Relaxed structures: LiFeI4

In a sheet of LiFeI4, every Fe atom was replaced by Al, V, Ni or Ga. Each began in the structure of LiFeI4, and the atoms and the in-plane lattice relaxed within its symmetry.

A sheet of LiFeI4, spin-polarized, relaxed in LDA (GPAW):
12
Lattice="6.7323 3.9558 0 0 7.9117 0 0 0 16.2547" pbc="T T F"
I 1.277 1.978 6.56
I 4.442 3.956 6.57
I 1.277 5.934 6.56
I 4.442 7.912 6.57
Li 0 0 8.127
Fe 3.366 1.978 8.127
Li 0 3.956 8.127
Fe 3.366 5.934 8.127
I 2.29 3.956 9.685
I 5.455 5.934 9.694
I 2.29 7.912 9.685
I 5.455 9.89 9.694

A sheet of LiAlI4, relaxed in LDA (GPAW):
12
Lattice="6.9172 3.974 0 0 7.9479 0 0 0 16.0651" pbc="T T F"
I 4.576 3.974 6.418
I 4.576 7.948 6.418
I 1.308 1.987 6.463
I 1.308 5.961 6.463
Li 0 0 8.033
Al 3.459 1.987 8.033
Li 0 3.974 8.033
Al 3.459 5.961 8.033
I 2.341 3.974 9.648
I 5.609 5.961 9.602
I 2.341 7.948 9.648
I 5.609 9.935 9.602

A sheet of LiVI4, spin-polarized, not the ground state, relaxed in LDA (GPAW):
12
Lattice="6.912 3.8759 0 0 7.7517 0 0 0 16.1248" pbc="T T F"
I 1.293 1.938 6.469
I 4.547 3.876 6.475
I 1.293 5.814 6.469
I 4.547 7.752 6.475
Li 0 0 8.062
V 3.456 1.938 8.062
Li 0 3.876 8.062
V 3.456 5.814 8.062
I 2.365 3.876 9.65
I 5.619 5.814 9.656
I 2.365 7.752 9.65
I 5.619 9.69 9.656

A sheet of LiNiI4, relaxed in LDA (GPAW):
12
Lattice="6.666 3.8006 0 0 7.6012 0 0 0 16.1021" pbc="T T F"
I 1.277 1.9 6.479
I 1.277 5.701 6.479
I 4.375 3.801 6.555
I 4.375 7.601 6.555
Li 0 0 8.051
Ni 3.333 1.9 8.051
Li 0 3.801 8.051
Ni 3.333 5.701 8.051
I 2.291 3.801 9.547
I 2.291 7.601 9.547
I 5.389 5.701 9.623
I 5.389 9.502 9.623

A sheet of LiGaI4, unstable to distortion according to a learned potential, relaxed in LDA (GPAW) (doubtful):
12
Lattice="6.8802 4.0007 0 0 8.0014 0 0 0 16.1135" pbc="T T F"
I 4.589 4.001 6.416
I 4.589 8.001 6.416
I 1.291 2 6.474
I 1.291 6.001 6.474
Li 0 0 8.057
Ga 3.44 2 8.057
Li 0 4.001 8.057
Ga 3.44 6.001 8.057
I 5.59 6.001 9.64
I 5.59 10.002 9.64
I 2.292 4.001 9.697
I 2.292 8.001 9.697

A sheet of LiAlI4, held on the lattice of LiFeI4, relaxed in LDA (GPAW):
12
Lattice="6.7349 3.9512 0 0 7.9024 0 0 0 16.2547" pbc="T T F"
I 1.242 1.976 6.535
I 4.474 3.951 6.504
I 1.242 5.927 6.535
I 4.474 7.902 6.504
Li 0 0 8.127
Al 3.367 1.976 8.127
Li 0 3.951 8.127
Al 3.367 5.927 8.127
I 5.492 5.927 9.72
I 5.492 9.878 9.72
I 2.261 3.951 9.751
I 2.261 7.902 9.751
